Tetragonal HfZrGe from first principles

This crystal was built from ScZrGe (P4/nmm) by replacing Sc by Hf.

Method
We optimised the atoms and lattice with plane-wave r2SCAN, keeping the symmetry. For comparison we relaxed it with PBEsol.

Computing times, on virtual CPUs of a shared AMD EPYC server
Method | k-points | One run
r2SCAN | 10×10×5 | 70 s on 1 CPU
PBEsol | 10×10×5 | 36 s on 1 CPU
r2SCAN+D3(BJ)-ATM | 10×10×5 | 47 s on 1 CPU
HSE06 | 8×8×4 | 80 s on 4 CPUs
One run is the wall time to compute the 6-atom cell from scratch, at fixed geometry with those k-points, plus any analysis of its bands, orbitals and charges, which differs between methods.

The plasma energy is the unscreened one, from the bands' slopes on the Fermi surface, which was sampled on a fine grid of its own, and not on the k-mesh. It is not the plasmon's energy, which is shifted by transitions between bands. Among metals that have been measured, Drude fits to optical data mostly come within 10% of such values for simple and noble metals. They are up to about 40% lower for transition metals and their compounds, and lower still for strongly correlated ones. The mean over directions is a root mean square. Spin-orbit coupling can matter with Hf: in tests on metals with 5d elements, it lowered the plasma energy by 5% typically and 17% at most. The resistivity is only the part that phonons cause in a perfect, ordered crystal, by the Boltzmann equation with harmonic phonons and no thermal expansion. In tests, half of 74 compounds measured 1.1 to 2 times r2SCAN's value, or 1.2 to 2.1 times PBEsol's, in part from their defects. A quarter measured more, carbides often several times as much, and a few about a third less than was computed. Spin-orbit coupling is left out, and can matter with Hf: in tests with Ta, W, Re, Ir and Pt, leaving it out put the resistivity 4 to 36% low. The mean over directions is the inverse of the mean conductivity, and is near a polycrystal's value.

Structure
The crystal is tetragonal, P4/nmm (No. 129, origin choice 1), with a = 3.930 Å, c = 7.658 Å. Its sites are Hf 2c (1/2, 0, 0.363); Ge 2c (0, 1/2, 0.277); Zr 2a (0, 0, 0).

Properties
Formation energy (eV/atom): r2SCAN gives −0.635, PBEsol gives −0.648
Volume per atom (Å³): r2SCAN gives 19.71, PBEsol gives 19.16
Resistivity from phonons at 300 K (mean over directions), in μΩ cm: r2SCAN gives 37.8, PBEsol gives 31.0
Drude plasma energy (mean over directions), in eV: r2SCAN gives 3.99, PBEsol gives 3.98

It has no band gap in r2SCAN, and the states at the Fermi level are mainly Zr d and Hf d. It has none in HSE06 either.

Stability
At 0 K, r2SCAN finds no imaginary vibration in a supercell of 108 atoms, though the machine-learned potential PET-OMAD-S finds almost no stiffness against one strain.